Zn6SeTe5 (P3m1)

Zn6SeTe5 was derived from Cd6SeTe5 (P3m1; itself made from CdTe by substitution) by replacing Cd by Zn.

Method
The geometry is from PBEsol (GPAW, 550 eV cutoff) under symmetry constraints. Single-point runs followed with the hybrid HSE06@PBE (GPAW) and TASK (GPAW). Values from the machine-learned potential MACE-MPA-0 follow a separate relaxation.

Computing times, on virtual CPUs of a shared server
Method | k-points | One run
PBEsol (GPAW) | 8×8×2 | 6.3 min on 2 CPUs
TASK (GPAW) | 8×8×2 | 4.6 min on 4 CPUs
HSE06@PBE (GPAW) | 4×4×1 | 1.8 min on 4 CPUs
MACE-MPA-0 | n/a | under 1 s on 1 CPU
One run is the wall time to compute the 12-atom cell from scratch, at fixed geometry with those k-points, plus any analysis of its bands, orbitals and charges, which differs between methods.

Spin-orbit coupling is left out of the properties listed below, though the crystal holds Te.

Structure
The crystal is trigonal (P3m1). Its primitive cell in fractional coordinates:
a, b, c = 4.237, 4.237, 20.732 Å; α, β, γ = 90°, 90°, 120°
Se 0.6667 0.3333 0.7076
Zn 0 0 0.9953
Zn 0.6667 0.3333 0.8255
Zn 0.3333 0.6667 0.6746
Zn 0 0 0.5045
Zn 0.6667 0.3333 0.3348
Zn 0.3333 0.6667 0.165
Te 0 0 0.8691
Te 0.3333 0.6667 0.5479
Te 0 0 0.3783
Te 0.6667 0.3333 0.2086
Te 0.3333 0.6667 0.0388

Properties
Property | Method and value
Band gap (eV) | PBEsol gives 0.73, HSE06@PBE gives 1.60, TASK gives 2.02
Formation energy (eV/atom) | PBEsol gives −0.434, MACE-MPA-0 gives −0.521
Volume per atom (Å³) | PBEsol gives 26.87, MACE-MPA-0 gives 28.83
Bulk modulus (GPa) | MACE-MPA-0 gives 47
Harmonic-mean electron mass (m_e) | PBEsol gives 0.104, TASK gives 0.219
Harmonic-mean hole mass (m_e) | PBEsol gives 0.19, TASK gives 0.29

In PBEsol the gap is direct; the valence edge is mainly Te p. mBJ in the program VASP has no result, as it failed a test of convergence.

Stability
At 0 K, MACE-MPA-0 finds no imaginary vibration in a supercell of 48 atoms.